Relaxed structures from a DFT study of Ag on Si's site in Si3N4 (P63/m)

They can include metastable forms and reference structures, such as a clean host or a free molecule. Learned potentials proposed many of the starting structures, and made any amorphous part.

A periodic cell (AgN48Si35, charge +1), relaxed in HSE06:
84
Lattice="3.8028 -6.5866 5.8122 -7.6055 0 5.8122 -3.8028 -6.5866 -5.8122" pbc="T T T"
N -2.789 -8.764 -2.179
Si -1.426 -7.713 -2.176
N -2.37 -4.543 -2.16
N -6.329 -6.456 -2.118
Si -4.011 -4.039 -2.128
N -1.078 -11.076 -0.813
N -1.529 -6.708 -0.773
N -1.403 -1.988 -0.758
Si -3.586 -9.307 -0.736
N -5.163 -8.574 -0.707
N -9.034 -6.792 -0.728
Si -6.236 -5.47 -0.707
Si -1.577 -4.987 -0.712
N -4.811 -4.471 -0.674
N 0.058 -8.457 0.319
N -2.733 -8.797 0.731
Si -6.01 -8.112 0.735
Si -8.992 -7.733 0.726
Si -1.468 -7.607 0.661
N -2.405 -4.581 0.748
N -3.811 -2.226 0.679
Si -2.223 -1.551 0.713
N -7.604 -8.775 0.77
N -6.209 -6.394 0.754
Si -4.011 -3.934 0.754
Ag -0.399 -10.205 1.007
Si -2.5 -12.141 2.213
Si -5.404 -11.664 2.169
N -3.807 -11.002 2.169
Si -3.592 -9.297 2.183
N -5.167 -8.559 2.184
N -9.019 -6.79 2.186
N -1.419 -6.779 2.156
Si -6.21 -5.436 2.191
Si 1.403 -5.4 2.209
Si -9.154 -5.066 2.229
Si -1.574 -5.037 2.192
N -7.577 -4.384 2.206
N -4.809 -4.43 2.196
N 0.014 -4.378 2.191
Si -7.38 -2.669 2.169
Si 0.206 -2.661 2.174
N -1.388 -1.981 2.18
N -0.981 -11.433 2.398
N -0.03 -8.873 3.442
N -6.212 -11.182 3.626
N -2.753 -8.809 3.607
Si -5.971 -8.074 3.64
Si 1.579 -8.139 3.582
Si -1.384 -7.764 3.589
N 1.347 -6.422 3.614
N -2.424 -4.624 3.637
Si -4.007 -3.923 3.639
N -6.594 -2.157 3.622
N -3.811 -2.219 3.631
Si -2.22 -1.563 3.65
Si -5.177 -1.156 3.626
Si -7.811 -10.523 3.67
N -7.601 -8.755 3.747
N -6.197 -6.364 3.652
N -5.084 -8.504 5.049
Si -5.376 -11.656 5.062
N -3.788 -10.983 5.08
Si -3.543 -9.279 5.072
N -1.403 -6.828 5.05
Si 1.349 -5.481 5.091
Si -6.205 -5.383 5.087
Si -1.602 -5.095 5.083
N -7.585 -4.362 5.101
N -4.81 -4.381 5.089
N -0.018 -4.42 5.096
Si -7.397 -2.645 5.075
N -2.764 -8.78 6.531
Si -5.873 -7.987 6.47
Si -1.369 -7.753 6.522
N 1.328 -6.435 6.534
N -6.108 -6.3 6.547
N -2.438 -4.64 6.532
Si -4.007 -3.909 6.547
N -6.6 -2.151 6.534
N -6.043 -11.083 6.565
N -5.169 -8.535 7.942
N -1.403 -6.802 7.977
N -4.806 -4.375 8.009

A periodic cell (AgN48Si35, charge -1, net moment 2 μB), relaxed in HSE06:
84
Lattice="3.8028 -6.5866 5.8122 -7.6055 0 5.8122 -3.8028 -6.5866 -5.8122" pbc="T T T"
N -2.794 -8.741 -2.178
N -2.384 -4.571 -2.163
N -6.294 -6.443 -2.134
Si -4.006 -3.942 -2.104
N -1.177 -11.051 -1.05
Si -3.58 -9.29 -0.731
N -5.165 -8.567 -0.717
N -9.014 -6.795 -0.742
N -1.465 -6.759 -0.732
Si -6.196 -5.445 -0.72
Si -1.575 -5.037 -0.717
N -1.369 -1.957 -0.738
N -4.777 -4.455 -0.637
Ag -0.355 -10.565 0.727
N -7.601 -8.771 0.705
N -2.772 -8.781 0.728
N 0.032 -8.531 0.733
Si -6.007 -8.11 0.73
Si -8.979 -7.719 0.727
Si -1.417 -7.686 0.731
N -6.195 -6.389 0.742
N -2.387 -4.578 0.747
N -3.791 -2.195 0.736
Si -2.201 -1.509 0.722
Si -3.985 -3.913 0.767
Si -2.475 -12.057 2.228
Si -5.415 -11.659 2.162
N -3.836 -10.992 2.159
Si -3.586 -9.286 2.184
N -5.168 -8.56 2.18
N -9.006 -6.792 2.198
N -1.477 -6.764 2.195
Si -6.201 -5.444 2.189
Si 1.406 -5.419 2.174
Si -9.157 -5.061 2.202
Si -1.572 -5.044 2.198
N -7.56 -4.395 2.22
N -4.796 -4.435 2.194
N 0.02 -4.379 2.188
Si -7.376 -2.681 2.184
Si 0.22 -2.661 2.181
N -1.369 -1.961 2.182
N -1.133 -11.116 2.497
N -6.22 -11.196 3.612
Si -7.818 -10.498 3.561
N -7.6 -8.776 3.621
N -2.786 -8.757 3.628
Si -6.007 -8.115 3.64
Si 1.572 -8.137 3.609
Si -8.985 -7.74 3.646
Si -1.378 -7.748 3.623
N -6.184 -6.387 3.642
N 1.309 -6.436 3.577
N -2.421 -4.597 3.639
Si -4.006 -3.915 3.626
N -6.573 -2.171 3.634
N -3.803 -2.214 3.615
Si -2.215 -1.548 3.646
Si -5.168 -1.157 3.627
N -0.015 -8.808 3.652
N -3.76 -10.983 5.05
Si 1.328 -5.463 5.026
Si -5.359 -11.652 5.058
Si -3.575 -9.27 5.079
N -5.147 -8.55 5.081
N -1.422 -6.802 5.083
Si -6.209 -5.421 5.08
Si -1.609 -5.077 5.086
N -7.585 -4.378 5.101
N -4.819 -4.398 5.054
N -0.038 -4.407 5.09
Si -7.387 -2.658 5.085
N -6.026 -11.177 6.537
N -2.769 -8.777 6.538
Si -5.965 -8.074 6.535
Si -1.374 -7.75 6.533
N 1.4 -6.374 6.531
N -6.127 -6.345 6.527
N -2.446 -4.626 6.523
Si -4.014 -3.899 6.493
N -6.585 -2.15 6.539
N -4.807 -4.398 7.91
N -5.145 -8.551 7.99
N -1.415 -6.799 7.981

A periodic cell (AgN48Si35, charge -2, net moment 1 μB), relaxed in HSE06:
84
Lattice="3.8028 -6.5866 5.8122 -7.6055 0 5.8122 -3.8028 -6.5866 -5.8122" pbc="T T T"
N -2.811 -8.723 -2.183
N -2.393 -4.591 -2.183
N -6.28 -6.459 -2.147
Si -4.025 -3.951 -2.146
N -1.275 -10.979 -1.04
Si -3.574 -9.301 -0.729
N -5.171 -8.582 -0.721
N -8.993 -6.801 -0.746
N -1.455 -6.769 -0.732
Si -6.17 -5.447 -0.743
Si -1.584 -5.05 -0.73
N -1.37 -1.962 -0.734
N -4.745 -4.475 -0.646
Ag -0.262 -10.57 0.734
N -7.602 -8.776 0.703
N -2.8 -8.75 0.726
N 0.039 -8.554 0.739
Si -6.005 -8.115 0.728
Si -8.973 -7.716 0.726
Si -1.401 -7.712 0.73
N -6.183 -6.391 0.732
N -2.377 -4.587 0.745
N -3.794 -2.206 0.736
Si -2.208 -1.509 0.722
Si -3.973 -3.926 0.758
N -3.88 -10.998 2.144
Si -2.5 -12.041 2.226
Si -3.581 -9.298 2.18
N -5.175 -8.571 2.179
N -8.986 -6.799 2.198
N -1.463 -6.771 2.193
Si -6.184 -5.453 2.188
Si 1.413 -5.422 2.187
Si -9.13 -5.058 2.18
Si -1.566 -5.055 2.197
N -4.78 -4.446 2.187
N 0.024 -4.382 2.195
Si -7.374 -2.692 2.187
Si 0.22 -2.664 2.18
N -1.374 -1.977 2.176
N -7.524 -4.401 2.262
N -1.261 -11.011 2.503
N -6.242 -11.217 3.631
Si -7.843 -10.506 3.606
N -7.601 -8.782 3.625
N -2.804 -8.73 3.627
Si -6.008 -8.127 3.641
Si 1.569 -8.142 3.61
Si -1.378 -7.755 3.62
Si -8.983 -7.746 3.644
N -6.17 -6.396 3.643
N 1.311 -6.442 3.586
N -2.428 -4.615 3.638
Si -4.007 -3.922 3.624
N -6.574 -2.171 3.639
N -3.804 -2.224 3.608
Si -2.215 -1.558 3.643
Si -5.166 -1.162 3.631
N -0.014 -8.813 3.661
N -3.719 -10.986 4.996
Si 1.31 -5.452 5.034
Si -5.328 -11.646 5.071
Si -3.574 -9.277 5.073
N -5.146 -8.556 5.082
N -1.427 -6.812 5.085
Si -6.212 -5.428 5.084
Si -1.629 -5.089 5.093
N -7.591 -4.385 5.105
N -4.83 -4.391 5.052
N -0.072 -4.412 5.098
Si -7.388 -2.665 5.087
N -5.925 -11.179 6.532
N -2.769 -8.787 6.538
Si -5.975 -8.081 6.537
Si -1.375 -7.76 6.534
N 1.383 -6.382 6.534
N -6.111 -6.342 6.533
N -2.479 -4.652 6.525
Si -4.028 -3.9 6.502
N -6.584 -2.15 6.538
N -4.809 -4.393 7.925
N -5.139 -8.55 7.995
N -1.425 -6.811 7.983
Si -1.645 -5.083 7.983

A periodic cell (AgN48Si35, charge -3), relaxed in HSE06:
84
Lattice="3.8028 -6.5866 5.8122 -7.6055 0 5.8122 -3.8028 -6.5866 -5.8122" pbc="T T T"
N -2.822 -8.701 -2.188
N -2.391 -4.586 -2.185
N -6.275 -6.461 -2.149
N -1.356 -10.902 -1.079
N -8.982 -6.804 -0.752
Si -6.159 -5.439 -0.751
Si -3.554 -9.307 -0.724
N -5.168 -8.585 -0.725
N -1.461 -6.764 -0.731
Si -1.584 -5.053 -0.731
N -1.37 -1.957 -0.734
N -4.732 -4.477 -0.647
Ag -0.273 -10.812 0.72
N -7.593 -8.765 0.696
N -2.808 -8.736 0.727
Si -5.992 -8.11 0.726
Si -8.967 -7.707 0.727
Si -1.36 -7.734 0.733
N -6.176 -6.384 0.731
N -2.368 -4.576 0.747
N -3.795 -2.205 0.739
Si -2.213 -1.501 0.719
N 0.034 -8.56 0.753
Si -3.966 -3.926 0.753
N -3.897 -10.998 2.141
Si -2.504 -12.03 2.225
Si -3.571 -9.299 2.174
N -5.174 -8.568 2.183
N -8.975 -6.8 2.202
N -1.473 -6.766 2.198
Si -6.178 -5.447 2.191
Si 1.43 -5.411 2.187
Si -9.116 -5.057 2.18
Si -1.56 -5.058 2.196
N -4.773 -4.442 2.183
N 0.029 -4.376 2.199
Si -7.382 -2.682 2.188
Si 0.221 -2.657 2.18
N -1.377 -1.977 2.169
N -7.508 -4.391 2.28
N -1.32 -10.959 2.541
N -6.251 -11.223 3.638
Si -7.846 -10.486 3.625
N -7.596 -8.766 3.618
N -2.815 -8.713 3.628
Si -6.003 -8.121 3.648
Si 1.569 -8.135 3.605
Si -1.382 -7.752 3.617
N -6.156 -6.387 3.647
N 1.321 -6.435 3.586
N -2.429 -4.61 3.635
Si -4.004 -3.916 3.619
N -6.573 -2.165 3.641
N -3.8 -2.219 3.6
Si -2.209 -1.556 3.642
Si -5.165 -1.16 3.627
Si -0.221 -10.525 3.653
N -0.012 -8.801 3.681
Si -8.982 -7.739 3.652
N -3.703 -10.976 4.976
Si 1.304 -5.439 5.032
N -4.829 -4.366 5.048
Si -5.314 -11.645 5.074
Si -3.583 -9.265 5.071
N -5.149 -8.547 5.088
N -1.435 -6.81 5.087
Si -6.201 -5.42 5.091
Si -1.638 -5.089 5.094
N -7.589 -4.381 5.109
N -0.089 -4.413 5.101
Si -7.389 -2.662 5.087
N -5.85 -11.178 6.533
N -2.77 -8.788 6.539
Si -6.024 -8.083 6.542
Si -1.377 -7.761 6.532
N 1.357 -6.381 6.532
N -6.064 -6.318 6.535
N -2.489 -4.655 6.525
Si -4.028 -3.888 6.504
N -6.581 -2.144 6.537
N -4.804 -4.367 7.93
N -5.138 -8.54 7.996
N -1.432 -6.809 7.98
Si -1.659 -5.08 7.987

A periodic cell (AgN48Si35, charge -1), relaxed in HSE06:
84
Lattice="3.8028 -6.5866 5.8122 -7.6055 0 5.8122 -3.8028 -6.5866 -5.8122" pbc="T T T"
N -2.804 -8.737 -2.185
N -2.369 -4.537 -2.165
N -6.361 -6.462 -2.118
Si -4.015 -4.027 -2.138
N -1.179 -11.007 -0.901
N -1.521 -6.727 -0.763
Si -3.569 -9.304 -0.735
N -5.157 -8.566 -0.712
N -9.047 -6.771 -0.727
Si -6.25 -5.46 -0.714
Si -1.581 -5.011 -0.724
N -4.808 -4.481 -0.672
N -1.396 -1.974 -0.748
N 0.073 -8.443 0.502
N -7.616 -8.767 0.706
N -2.732 -8.792 0.736
Si -6.019 -8.111 0.728
Si -8.996 -7.709 0.727
Si -1.408 -7.641 0.684
N -2.405 -4.579 0.744
Si -4.013 -3.933 0.747
N -3.819 -2.218 0.704
Si -2.23 -1.534 0.713
N -6.214 -6.391 0.75
Ag -0.394 -10.247 0.986
Si -2.504 -12.127 2.212
Si -5.424 -11.647 2.189
N -3.821 -10.994 2.166
Si -3.596 -9.286 2.181
N -5.17 -8.553 2.175
N -9.021 -6.77 2.185
N -1.461 -6.769 2.177
Si -6.219 -5.44 2.196
Si 1.403 -5.407 2.2
Si -9.176 -5.032 2.181
Si -1.582 -5.04 2.196
N -7.566 -4.387 2.23
N -4.805 -4.442 2.189
N 0.008 -4.376 2.194
Si -7.385 -2.677 2.181
Si 0.204 -2.657 2.178
N -1.393 -1.969 2.181
N -1.004 -11.421 2.418
N -0.041 -8.86 3.55
N -6.241 -11.176 3.636
Si -7.856 -10.492 3.645
N -7.616 -8.766 3.602
N -2.768 -8.796 3.616
Si -6.021 -8.109 3.636
Si 1.559 -8.146 3.591
Si -1.386 -7.759 3.607
Si -8.999 -7.723 3.624
N 1.309 -6.436 3.598
N -2.433 -4.607 3.64
Si -4.018 -3.917 3.628
N -6.586 -2.157 3.633
N -3.821 -2.216 3.616
Si -5.179 -1.139 3.64
N -6.198 -6.379 3.65
Si -2.229 -1.559 3.654
Si -5.422 -11.615 5.112
N -3.795 -10.984 5.065
Si -3.573 -9.282 5.076
N -5.115 -8.516 5.056
N -1.437 -6.815 5.068
Si 1.343 -5.453 5.054
Si -6.209 -5.404 5.087
Si -1.621 -5.083 5.093
N -7.589 -4.37 5.109
N -4.82 -4.386 5.07
N -0.049 -4.414 5.099
Si -7.399 -2.65 5.081
N -2.774 -8.779 6.535
Si -5.923 -8.023 6.498
Si -1.384 -7.748 6.532
N 1.325 -6.418 6.521
N -6.102 -6.306 6.543
N -2.454 -4.628 6.539
Si -4.025 -3.897 6.529
N -6.602 -2.145 6.538
N -6.092 -11.097 6.573
N -5.154 -8.531 7.97
N -1.425 -6.792 7.984
N -4.817 -4.383 7.966

A periodic cell (AgN48Si35, net moment 1 μB), relaxed in HSE06:
84
Lattice="3.8028 -6.5866 5.8122 -7.6055 0 5.8122 -3.8028 -6.5866 -5.8122" pbc="T T T"
N -2.781 -8.765 -2.18
N -2.376 -4.539 -2.164
N -6.339 -6.461 -2.117
Si -4.018 -4.013 -2.134
N -1.094 -11.088 -0.886
N -1.524 -6.728 -0.766
Si -3.569 -9.302 -0.735
N -5.148 -8.568 -0.706
N -9.046 -6.783 -0.727
Si -6.236 -5.466 -0.71
Si -1.581 -5.009 -0.721
N -4.808 -4.475 -0.672
N -1.386 -1.977 -0.747
N 0.082 -8.423 0.498
N -7.606 -8.774 0.719
N -2.699 -8.82 0.732
Si -6.01 -8.114 0.733
Si -8.989 -7.724 0.726
Si -1.418 -7.625 0.685
N -2.404 -4.581 0.745
N -3.809 -2.221 0.705
Si -2.218 -1.549 0.719
N -6.214 -6.395 0.751
Si -4.012 -3.933 0.752
Ag -0.392 -10.247 0.913
Si -2.488 -12.127 2.221
Si -5.404 -11.658 2.17
N -3.806 -11 2.168
Si -3.581 -9.294 2.184
N -5.152 -8.553 2.176
N -9.034 -6.779 2.181
N -1.451 -6.768 2.177
Si -6.217 -5.442 2.193
Si 1.401 -5.411 2.198
Si -9.176 -5.05 2.206
Si -1.58 -5.036 2.195
N -7.581 -4.389 2.209
N -4.809 -4.439 2.194
N 0.013 -4.382 2.191
Si -7.375 -2.675 2.178
Si 0.213 -2.665 2.179
N -1.38 -1.975 2.187
N -0.999 -11.386 2.404
N -0.027 -8.854 3.54
N -6.214 -11.177 3.621
Si -7.808 -10.491 3.624
N -7.603 -8.767 3.62
N -2.753 -8.803 3.616
Si -6.003 -8.102 3.633
Si 1.574 -8.147 3.595
Si -1.377 -7.76 3.606
Si -8.995 -7.728 3.626
N -6.201 -6.378 3.648
N 1.33 -6.429 3.606
N -2.424 -4.608 3.642
Si -4.012 -3.921 3.633
N -6.58 -2.167 3.632
N -3.81 -2.219 3.625
Si -5.173 -1.151 3.634
Si -2.219 -1.562 3.656
Si -5.39 -11.639 5.071
N -3.788 -10.985 5.075
Si -3.557 -9.277 5.075
N -5.102 -8.516 5.054
N -1.416 -6.816 5.066
Si 1.343 -5.486 5.078
Si -6.208 -5.402 5.084
Si -1.604 -5.085 5.088
N -7.588 -4.374 5.102
N -4.814 -4.392 5.077
N -0.018 -4.417 5.097
Si -7.39 -2.656 5.082
N -2.764 -8.782 6.535
Si -5.893 -8.015 6.495
Si -1.372 -7.751 6.53
N 1.343 -6.428 6.536
N -6.1 -6.309 6.543
N -2.44 -4.629 6.533
Si -4.015 -3.904 6.531
N -6.592 -2.157 6.539
N -6.061 -11.062 6.552
N -5.146 -8.531 7.968
N -1.413 -6.799 7.983
N -4.809 -4.395 7.981

A periodic cell (AgN48Si35, charge +1, net moment 2 μB), relaxed in DD-RSH-CAM:
84
Lattice="3.8028 -6.5866 5.8122 -7.6055 0 5.8122 -3.8028 -6.5866 -5.8122" pbc="T T T"
N -2.803 -8.762 -2.179
Si -1.422 -7.736 -2.173
N -2.362 -4.557 -2.169
N -6.321 -6.453 -2.118
Si -4.002 -4.05 -2.127
N -1.069 -11.059 -0.78
N -1.529 -6.712 -0.779
N -1.411 -1.984 -0.763
Si -3.603 -9.299 -0.737
N -5.18 -8.577 -0.714
N -9.024 -6.814 -0.736
Si -6.22 -5.467 -0.708
Si -1.571 -4.995 -0.715
N -4.794 -4.477 -0.672
N 0.049 -8.408 0.39
N -2.775 -8.76 0.726
Si -6.018 -8.111 0.731
Si -8.992 -7.748 0.723
Si -1.504 -7.589 0.666
N -2.396 -4.584 0.748
N -3.81 -2.227 0.672
Si -2.227 -1.54 0.71
N -7.606 -8.781 0.759
N -6.204 -6.391 0.753
Si -3.998 -3.935 0.753
Ag -0.421 -10.156 1.058
Si -2.508 -12.134 2.214
Si -5.406 -11.671 2.167
N -3.812 -10.998 2.164
Si -3.613 -9.288 2.176
N -5.187 -8.562 2.185
N -9.013 -6.811 2.189
N -1.427 -6.773 2.163
Si -6.192 -5.436 2.191
Si 1.416 -5.386 2.21
Si -9.119 -5.096 2.239
Si -1.566 -5.033 2.194
N -7.563 -4.385 2.207
N -4.793 -4.434 2.195
N 0.02 -4.377 2.189
Si -7.384 -2.671 2.166
Si 0.198 -2.659 2.173
N -1.395 -1.98 2.176
N -0.999 -11.416 2.402
N -0.038 -8.883 3.419
N -6.206 -11.199 3.631
N -2.774 -8.797 3.602
Si -5.995 -8.08 3.639
Si 1.575 -8.131 3.578
Si -1.399 -7.767 3.585
N 1.361 -6.415 3.611
N -2.414 -4.622 3.639
Si -3.995 -3.923 3.638
N -6.605 -2.155 3.619
N -3.813 -2.221 3.615
Si -2.228 -1.559 3.645
Si -5.181 -1.17 3.617
Si -7.806 -10.521 3.694
N -7.605 -8.76 3.749
N -6.191 -6.363 3.654
Si -5.339 -11.687 5.04
N -1.404 -6.835 5.046
N -3.772 -10.982 5.07
Si -3.557 -9.276 5.068
N -5.111 -8.522 5.056
Si 1.366 -5.462 5.092
Si -6.195 -5.372 5.083
Si -1.593 -5.098 5.084
N -7.584 -4.363 5.097
N -4.802 -4.375 5.086
N -0.015 -4.416 5.097
Si -7.406 -2.645 5.074
N -2.774 -8.777 6.527
Si -5.868 -7.958 6.474
Si -1.371 -7.758 6.516
N 1.328 -6.426 6.534
N -6.086 -6.277 6.545
N -2.437 -4.65 6.531
N -6.609 -2.149 6.532
N -6.007 -11.172 6.557
Si -4 -3.912 6.553
N -5.18 -8.548 7.935
N -1.403 -6.81 7.973
N -4.791 -4.374 8.021

A periodic cell (AgN48Si35, net moment 3 μB), relaxed in DD-RSH-CAM:
84
Lattice="3.8028 -6.5866 5.8122 -7.6055 0 5.8122 -3.8028 -6.5866 -5.8122" pbc="T T T"
N -2.806 -8.756 -2.174
N -2.394 -4.574 -2.168
N -6.294 -6.427 -2.139
Si -4.009 -3.946 -2.122
N -1.128 -11.134 -0.989
Si -3.609 -9.281 -0.732
N -5.185 -8.559 -0.716
N -9.024 -6.804 -0.739
N -1.473 -6.758 -0.736
Si -6.21 -5.443 -0.717
Si -1.583 -5.03 -0.719
N -4.794 -4.448 -0.667
N -1.391 -1.957 -0.737
Ag -0.328 -10.415 0.73
N -7.614 -8.774 0.721
N -2.785 -8.782 0.729
N 0.029 -8.477 0.722
Si -6.025 -8.104 0.732
Si -8.994 -7.731 0.727
Si -1.48 -7.647 0.731
N -6.207 -6.383 0.741
N -2.406 -4.587 0.741
N -3.811 -2.203 0.724
Si -2.224 -1.518 0.725
Si -4.003 -3.917 0.754
Si -2.501 -12.069 2.215
Si -5.421 -11.663 2.16
N -3.841 -10.987 2.16
Si -3.611 -9.28 2.188
N -5.188 -8.553 2.184
N -9.018 -6.804 2.198
N -1.484 -6.76 2.198
Si -6.207 -5.437 2.186
Si 1.384 -5.404 2.18
Si -9.15 -5.079 2.219
Si -1.59 -5.034 2.199
N -7.572 -4.389 2.213
N -4.806 -4.427 2.19
N 0.001 -4.374 2.186
Si -7.386 -2.676 2.185
Si 0.199 -2.657 2.179
N -1.388 -1.96 2.183
N -1.107 -11.168 2.439
N -6.218 -11.194 3.615
Si -7.811 -10.509 3.579
N -2.796 -8.764 3.626
N -0.028 -8.808 3.614
Si -6.022 -8.102 3.64
Si 1.562 -8.126 3.614
Si -9.004 -7.75 3.644
Si -1.396 -7.748 3.627
N -6.201 -6.377 3.641
N 1.301 -6.419 3.585
N -2.431 -4.596 3.641
Si -4.014 -3.909 3.628
N -6.591 -2.169 3.635
N -3.815 -2.208 3.618
Si -2.23 -1.539 3.645
Si -5.184 -1.161 3.625
N -7.614 -8.783 3.657
Si -5.352 -11.67 5.042
Si 1.299 -5.478 5.049
N -3.773 -10.978 5.057
Si -3.585 -9.266 5.08
N -5.158 -8.535 5.081
N -1.429 -6.804 5.083
Si -6.216 -5.401 5.074
Si -1.621 -5.078 5.087
N -7.598 -4.373 5.098
N -4.824 -4.388 5.062
N -0.044 -4.401 5.093
Si -7.406 -2.654 5.085
N -5.991 -11.155 6.538
N -2.787 -8.773 6.538
Si -5.919 -8.021 6.535
Si -1.387 -7.751 6.535
N 1.363 -6.387 6.536
N -6.135 -6.32 6.528
N -2.455 -4.628 6.527
Si -4.022 -3.901 6.51
N -6.603 -2.153 6.539
N -4.819 -4.395 7.944
N -5.159 -8.537 7.99
N -1.423 -6.8 7.983

A periodic cell (AgN48Si35, charge -1, net moment 2 μB), relaxed in DD-RSH-CAM:
84
Lattice="3.8028 -6.5866 5.8122 -7.6055 0 5.8122 -3.8028 -6.5866 -5.8122" pbc="T T T"
N -2.8 -8.743 -2.18
N -2.382 -4.576 -2.162
N -6.291 -6.438 -2.132
Si -4.004 -3.943 -2.102
N -1.175 -11.048 -1.056
Si -3.586 -9.291 -0.733
N -5.169 -8.565 -0.717
N -9.013 -6.803 -0.742
N -1.463 -6.764 -0.733
Si -6.193 -5.441 -0.719
Si -1.574 -5.043 -0.717
N -1.374 -1.955 -0.736
N -4.774 -4.451 -0.635
Ag -0.347 -10.568 0.727
N -7.6 -8.773 0.705
N -2.777 -8.784 0.727
N 0.033 -8.51 0.732
Si -6.009 -8.105 0.73
Si -8.981 -7.727 0.727
Si -1.428 -7.685 0.731
N -6.193 -6.384 0.742
N -2.386 -4.584 0.747
N -3.792 -2.195 0.736
Si -2.205 -1.501 0.723
Si -3.981 -3.914 0.768
Si -2.468 -12.05 2.232
Si -5.412 -11.664 2.162
N -3.834 -10.993 2.161
Si -3.591 -9.286 2.185
N -5.172 -8.557 2.18
N -9.005 -6.8 2.197
N -1.476 -6.768 2.197
Si -6.197 -5.439 2.189
Si 1.408 -5.413 2.174
Si -9.152 -5.07 2.206
Si -1.571 -5.048 2.198
N -7.559 -4.395 2.219
N -4.792 -4.431 2.195
N 0.019 -4.379 2.187
Si -7.382 -2.681 2.183
Si 0.213 -2.661 2.18
N -1.375 -1.959 2.182
N -1.131 -11.11 2.501
N -6.218 -11.2 3.611
Si -7.817 -10.502 3.559
N -7.599 -8.778 3.622
N -2.792 -8.757 3.629
N -0.015 -8.808 3.65
Si -6.01 -8.11 3.638
Si 1.569 -8.131 3.61
Si -1.382 -7.752 3.625
Si -8.988 -7.747 3.644
N -6.183 -6.382 3.641
N 1.31 -6.432 3.575
N -2.418 -4.602 3.639
Si -4 -3.916 3.627
N -6.579 -2.173 3.634
N -3.803 -2.215 3.617
Si -2.218 -1.542 3.647
Si -5.172 -1.163 3.627
Si 1.334 -5.457 5.022
Si -5.354 -11.66 5.054
N -3.76 -10.982 5.052
Si -3.581 -9.27 5.079
N -5.152 -8.547 5.08
N -1.422 -6.807 5.084
Si -6.206 -5.415 5.079
Si -1.606 -5.082 5.086
N -7.586 -4.378 5.1
N -4.814 -4.397 5.054
N -0.038 -4.408 5.088
Si -7.393 -2.659 5.085
N -6.007 -11.183 6.537
N -2.775 -8.777 6.538
Si -5.959 -8.063 6.536
Si -1.377 -7.754 6.534
N 1.402 -6.365 6.531
N -6.131 -6.339 6.526
N -2.441 -4.629 6.523
Si -4.007 -3.901 6.493
N -6.59 -2.153 6.539
N -4.803 -4.397 7.907
N -5.15 -8.549 7.991
N -1.415 -6.804 7.982

A periodic cell (AgN48Si35, charge -2, net moment 1 μB), relaxed in DD-RSH-CAM:
84
Lattice="3.8028 -6.5866 5.8122 -7.6055 0 5.8122 -3.8028 -6.5866 -5.8122" pbc="T T T"
N -2.816 -8.728 -2.184
N -2.391 -4.597 -2.186
N -6.278 -6.454 -2.143
Si -4.023 -3.952 -2.14
N -1.271 -10.979 -1.048
Si -3.58 -9.3 -0.729
N -5.176 -8.579 -0.72
N -8.992 -6.811 -0.747
N -1.457 -6.773 -0.734
Si -6.168 -5.442 -0.74
Si -1.583 -5.055 -0.732
N -1.375 -1.959 -0.734
N -4.744 -4.471 -0.642
Ag -0.253 -10.554 0.732
N -7.6 -8.778 0.703
N -2.803 -8.755 0.726
N 0.036 -8.541 0.737
Si -6.008 -8.11 0.729
Si -8.976 -7.724 0.725
Si -1.408 -7.71 0.73
N -6.181 -6.386 0.734
N -2.376 -4.591 0.744
N -3.793 -2.204 0.737
Si -2.211 -1.501 0.723
Si -3.969 -3.925 0.759
N -3.877 -10.998 2.148
Si -2.493 -12.035 2.232
Si -3.587 -9.297 2.181
N -5.179 -8.568 2.18
N -8.985 -6.809 2.198
N -1.465 -6.774 2.194
Si -6.181 -5.447 2.188
Si 1.414 -5.418 2.184
Si -9.124 -5.068 2.179
Si -1.566 -5.06 2.196
N -4.775 -4.442 2.189
N 0.021 -4.382 2.193
Si -7.382 -2.691 2.186
Si 0.213 -2.664 2.179
N -1.379 -1.973 2.177
N -7.523 -4.4 2.261
N -1.257 -11.009 2.511
N -6.237 -11.222 3.633
Si -7.84 -10.51 3.601
N -7.601 -8.785 3.625
N -2.809 -8.731 3.628
Si -6.011 -8.122 3.64
Si 1.566 -8.137 3.61
Si -8.986 -7.753 3.644
Si -1.382 -7.76 3.621
N -6.169 -6.39 3.643
N 1.312 -6.438 3.583
N -2.424 -4.619 3.638
Si -4 -3.923 3.626
N -6.579 -2.174 3.637
N -3.803 -2.224 3.61
Si -2.218 -1.552 3.644
Si -5.17 -1.17 3.63
N -0.014 -8.813 3.66
N -3.719 -10.985 4.998
Si 1.316 -5.447 5.029
Si -5.322 -11.656 5.073
Si -3.58 -9.276 5.074
N -5.151 -8.553 5.082
N -1.426 -6.815 5.085
Si -6.209 -5.422 5.083
Si -1.623 -5.092 5.093
N -7.593 -4.385 5.102
N -4.824 -4.39 5.053
N -0.069 -4.412 5.096
Si -7.395 -2.665 5.085
N -5.915 -11.195 6.532
N -2.775 -8.786 6.538
Si -5.977 -8.073 6.537
Si -1.378 -7.763 6.534
N 1.388 -6.373 6.535
N -6.115 -6.336 6.531
N -2.471 -4.654 6.526
Si -4.02 -3.903 6.501
N -6.589 -2.154 6.537
N -4.805 -4.394 7.921
N -5.146 -8.549 7.994
N -1.424 -6.815 7.984
Si -1.64 -5.086 7.985
